Crystal record: RbTl2NbSe4 (I-42m)

The starting structure is a calculated one from the Open Quantum Materials Database.

We optimised the atoms and lattice with plane-wave HSE06 in our DFT code, keeping the symmetry. For comparison we relaxed it with r2SCAN (our DFT code), the machine-learned potential MACE-MPA-0 and r2SCAN+rVV10 (VASP).

Computing times, on virtual CPUs of a shared AMD EPYC server
Method | k-points | One run
HSE06 (our DFT code) | 5×5×5 | 64 s on 6 CPUs
r2SCAN (our DFT code) | 5×5×5 | 71 s on 1 CPU
r2SCAN+rVV10 (VASP) | 5×5×5 | not given
TM (VASP) | 5×5×5 | not given
r2SCANh (VASP) | 3×3×3 | not given
MACE-MPA-0 | n/a | under 1 s on 1 CPU
PBEsol+DMFT (w2dynamics) | 6×6×6 | not given
One run is the wall time to compute the 8-atom cell from scratch, at fixed geometry with those k-points, plus any analysis of its bands, orbitals and charges, which differs between methods. Semilocal runs correct the energies, forces and stresses of r2SCANh (VASP) for a coarse k-mesh, and a single run's time leaves them out. DMFT's k-points and times are for primitive cells, which can have fewer atoms, and one run covers its bands and all the iterations of its loop.

Spin-orbit coupling is left out of the properties listed below, though the crystal holds Tl.

The crystal is tetragonal (I-42m). Its primitive cell in fractional coordinates:
a, b, c = 7.056, 7.056, 7.056 Å; α, β, γ = 111.17°, 111.17°, 106.12°
Se 0.5219 0.5219 0.3553
Se 0.4781 0.8334 0
Se 0.1666 0.1666 0.6447
Se 0.8334 0.4781 0
Rb 0 0 0
Nb 0.5 0.5 0
Tl 0.5 0 0.5
Tl 0 0.5 0.5

Property | HSE06 | r2SCAN | MACE-MPA-0 | r2SCAN+rVV10
Band gap (eV) | 2.81 | 2.26 | n/a | 2.10
Formation energy (eV/atom) | −0.865 | −0.924 | −0.765 | −0.890
Volume per atom (Å³) | 33.72 | 32.96 | 33.11 | 31.81
Harmonic-mean hole mass (m_e) | n/a | 0.57 | n/a | 0.54
Highest TO phonon at Γ (cm⁻¹) | 317 | 313 | 288 | n/a

In HSE06 the gap is indirect. Dynamical mean-field theory (PBEsol+DMFT in w2dynamics; U = 3 eV and J = 0.48 eV on Nb d; a static U of 3 eV on Se p) describes the paramagnet at 600 K. Such results depend on U and J, and a gap is typically 0.6 eV off. The paramagnet is an insulator, whose states are 9% Nb d just below the gap and 59% just above. It has a gap of about 2.1 eV and no large unscreened d moment.

At 0 K, HSE06 finds no imaginary vibration at the zone centre, though PBEsol in the program VASP finds almost no stiffness against one strain.